Relaxed structures: Ga4P3As

In Ga4P3As, a fraction x of the P atoms was replaced by N. Every composition used one cell of 8 atoms with 3 of these sites, and the atoms and the lattice relaxed.

Ga4P3As (Pmm2), relaxed in PBE (Quantum ESPRESSO):
{"group": "Pmm2", "cell": {"a": 3.931, "b": 7.863, "c": 5.559}, "sites": [["As", "1d", 0.5, 0.5, 0.2503], ["Ga", "1a", 0, 0, 0.0042], ["Ga", "1b", 0, 0.5, 0.9862], ["Ga", "2h", 0.5, 0.2427, 0.5046], ["P", "1c", 0.5, 0, 0.2499], ["P", "2g", 0, 0.2459, 0.75]]}

Ga4P2NAs (Pm), relaxed in PBE (Quantum ESPRESSO):
{"group": "Pm", "cell": {"a": 5.279, "b": 3.772, "c": 7.585, "beta": 90.06}, "sites": [["As", "1b", 0.7484, 0.5, 0.4852], ["Ga", "1a", 0.0175, 0, 0.031], ["Ga", "1a", 0.0355, 0, 0.466], ["Ga", "1b", 0.441, 0.5, 0.2438], ["Ga", "1b", 0.5142, 0.5, 0.7587], ["N", "1a", 0.2446, 0, 0.2445], ["P", "1a", 0.2492, 0, 0.7526], ["P", "1b", 0.7496, 0.5, 0.0181]]}

Ga4PN2As (Pmm2), relaxed in PBE (Quantum ESPRESSO):
{"group": "Pmm2", "cell": {"a": 3.594, "b": 7.218, "c": 5.09}, "sites": [["As", "1d", 0.5, 0.5, 0.2519], ["Ga", "1a", 0, 0, 0.9631], ["Ga", "1b", 0, 0.5, 0.9412], ["Ga", "2h", 0.5, 0.2424, 0.5468], ["N", "2g", 0, 0.2454, 0.7502], ["P", "1c", 0.5, 0, 0.2498]]}

Ga4N3As (Pmm2), relaxed in PBE (Quantum ESPRESSO):
{"group": "Pmm2", "cell": {"a": 3.378, "b": 6.954, "c": 4.818}, "sites": [["As", "1d", 0.5, 0.5, 0.2551], ["Ga", "1a", 0, 0, 0.0222], ["Ga", "1b", 0, 0.5, 0.9093], ["Ga", "2h", 0.5, 0.213, 0.5261], ["N", "1c", 0.5, 0, 0.255], ["N", "2g", 0, 0.2253, 0.7531]]}
